Relaxed structures: HfSiO4

Hydrostatic pressure was applied to HfSiO4. The atoms and the lattice relaxed at each pressure.

HfSiO4 (I41/amd), relaxed in WC (SIESTA):
{"group": "I4_1/amd", "origin": 2, "cell": {"a": 6.565, "c": 5.972}, "sites": [["Hf", "4b", 0, 0.25, 0.375], ["O", "16h", 0, 0.0648, 0.6914], ["Si", "4a", 0, 0.25, 0.875]]}

HfSiO4 (I41/amd), at 5 GPa, relaxed in r2SCAN (VASP):
{"group": "I4_1/amd", "origin": 2, "cell": {"a": 6.507, "c": 5.937}, "sites": [["Hf", "4b", 0, 0.25, 0.375], ["O", "16h", 0, 0.0642, 0.6945], ["Si", "4a", 0, 0.25, 0.875]]}

HfSiO4 (I41/amd), at 5 GPa, relaxed in PBEsol (VASP):
{"group": "I4_1/amd", "origin": 2, "cell": {"a": 6.511, "c": 5.931}, "sites": [["Hf", "4b", 0, 0.25, 0.375], ["O", "16h", 0, 0.064, 0.6926], ["Si", "4a", 0, 0.25, 0.875]]}

HfSiO4 (I41/amd), at 5 GPa, relaxed in WC (SIESTA):
{"group": "I4_1/amd", "origin": 2, "cell": {"a": 6.515, "c": 5.942}, "sites": [["Hf", "4b", 0, 0.25, 0.375], ["O", "16h", 0, 0.0642, 0.6917], ["Si", "4a", 0, 0.25, 0.875]]}

HfSiO4 (I41/amd), at 10 GPa, relaxed in r2SCAN (VASP):
{"group": "I4_1/amd", "origin": 2, "cell": {"a": 6.464, "c": 5.909}, "sites": [["Hf", "4b", 0, 0.25, 0.375], ["O", "16h", 0, 0.0637, 0.6946], ["Si", "4a", 0, 0.25, 0.875]]}

HfSiO4 (I41/amd), at 10 GPa, relaxed in PBEsol (VASP):
{"group": "I4_1/amd", "origin": 2, "cell": {"a": 6.467, "c": 5.902}, "sites": [["Hf", "4b", 0, 0.25, 0.375], ["O", "16h", 0, 0.0635, 0.6928], ["Si", "4a", 0, 0.25, 0.875]]}

HfSiO4 (I41/amd), at 10 GPa, relaxed in WC (SIESTA):
{"group": "I4_1/amd", "origin": 2, "cell": {"a": 6.471, "c": 5.912}, "sites": [["Hf", "4b", 0, 0.25, 0.375], ["O", "16h", 0, 0.0637, 0.6918], ["Si", "4a", 0, 0.25, 0.875]]}

HfSiO4 (I41/amd), at 15 GPa, relaxed in r2SCAN (VASP):
{"group": "I4_1/amd", "origin": 2, "cell": {"a": 6.425, "c": 5.881}, "sites": [["Hf", "4b", 0, 0.25, 0.375], ["O", "16h", 0, 0.0632, 0.6947], ["Si", "4a", 0, 0.25, 0.875]]}

HfSiO4 (I41/amd), at 15 GPa, relaxed in PBEsol (VASP):
{"group": "I4_1/amd", "origin": 2, "cell": {"a": 6.426, "c": 5.875}, "sites": [["Hf", "4b", 0, 0.25, 0.375], ["O", "16h", 0, 0.0631, 0.6929], ["Si", "4a", 0, 0.25, 0.875]]}

HfSiO4 (I41/amd), at 15 GPa, relaxed in WC (SIESTA):
{"group": "I4_1/amd", "origin": 2, "cell": {"a": 6.431, "c": 5.883}, "sites": [["Hf", "4b", 0, 0.25, 0.375], ["O", "16h", 0, 0.0634, 0.6919], ["Si", "4a", 0, 0.25, 0.875]]}

HfSiO4 (I41/amd), at 20 GPa, relaxed in r2SCAN (VASP):
{"group": "I4_1/amd", "origin": 2, "cell": {"a": 6.389, "c": 5.855}, "sites": [["Hf", "4b", 0, 0.25, 0.375], ["O", "16h", 0, 0.0628, 0.6948], ["Si", "4a", 0, 0.25, 0.875]]}

HfSiO4 (I41/amd), at 20 GPa, relaxed in PBEsol (VASP):
{"group": "I4_1/amd", "origin": 2, "cell": {"a": 6.389, "c": 5.848}, "sites": [["Hf", "4b", 0, 0.25, 0.375], ["O", "16h", 0, 0.0627, 0.693], ["Si", "4a", 0, 0.25, 0.875]]}

HfSiO4 (I41/amd), at 20 GPa, relaxed in WC (SIESTA):
{"group": "I4_1/amd", "origin": 2, "cell": {"a": 6.394, "c": 5.855}, "sites": [["Hf", "4b", 0, 0.25, 0.375], ["O", "16h", 0, 0.063, 0.692], ["Si", "4a", 0, 0.25, 0.875]]}
